Crystal record: Sr6PtBi2 (P-62m)

The starting structure is a calculated one from the Alexandria database (agm002320932).

We optimised the atoms and lattice with plane-wave r2SCAN in our DFT code, keeping the symmetry. We then ran the hybrid HSE06 (our DFT code) and r2SCAN+SOC (our DFT code) on the result. For comparison we relaxed it with PBEsol (our DFT code).

Computing times, on virtual CPUs of a shared AMD EPYC server
Method | k-points | One run
r2SCAN (our DFT code) | 5×5×7 | 74 s on 1 CPU
r2SCAN (VASP) | 5×5×7 | not given
PBEsol (our DFT code) | 5×5×7 | 44 s on 1 CPU
r2SCAN+SOC (our DFT code) | 5×5×7 | 77 s on 2 CPUs
HSE06 (our DFT code) | 5×5×7 | 61 s on 8 CPUs
One run is the wall time to compute the 9-atom cell from scratch, at fixed geometry with those k-points, plus any analysis of its bands, orbitals and charges, which differs between methods.

HSE06 tends to make a metal's bands too wide and its moments too large, so a GGA is often nearer to measurement. The density of states is a broadened average over interpolated bands, and can be 20% or more from the value at the Fermi level itself.

The crystal is hexagonal (P-62m). Its primitive cell in fractional coordinates:
a, b, c = 8.889, 8.889, 4.807 Å; α, β, γ = 90°, 90°, 120°
Sr 0.4055 0 0
Sr 0.5945 0.5945 0
Sr 0 0.4055 0
Sr 0.7581 0 0.5
Sr 0.2419 0.2419 0.5
Sr 0 0.7581 0.5
Pt 0 0 0
Bi 0.3333 0.6667 0.5
Bi 0.6667 0.3333 0.5

At 0 K, PBEsol finds no imaginary vibration at the zone centre, though the machine-learned potential PET-OMat-S finds it unstable, with imaginary vibration in a supercell of 72 atoms (down to 32i cm⁻¹).

Property | Method and value
Formation energy (eV/atom) | r2SCAN gives −0.807, PBEsol gives −0.694
Volume per atom (Å³) | r2SCAN gives 36.55, PBEsol gives 35.19
Bulk modulus (GPa) | PBEsol gives 31
Density of states at E_F (states/eV per atom) | r2SCAN gives 0.66, HSE06 gives 0.57, PBEsol gives 0.75, r2SCAN+SOC gives 0.60
Shear modulus (GPa) | PBEsol gives 16
Debye temperature from elasticity (K) | PBEsol gives 164
Highest phonon at Γ (cm⁻¹) | PBEsol gives 151

It has no band gap in r2SCAN. It has none in HSE06 either.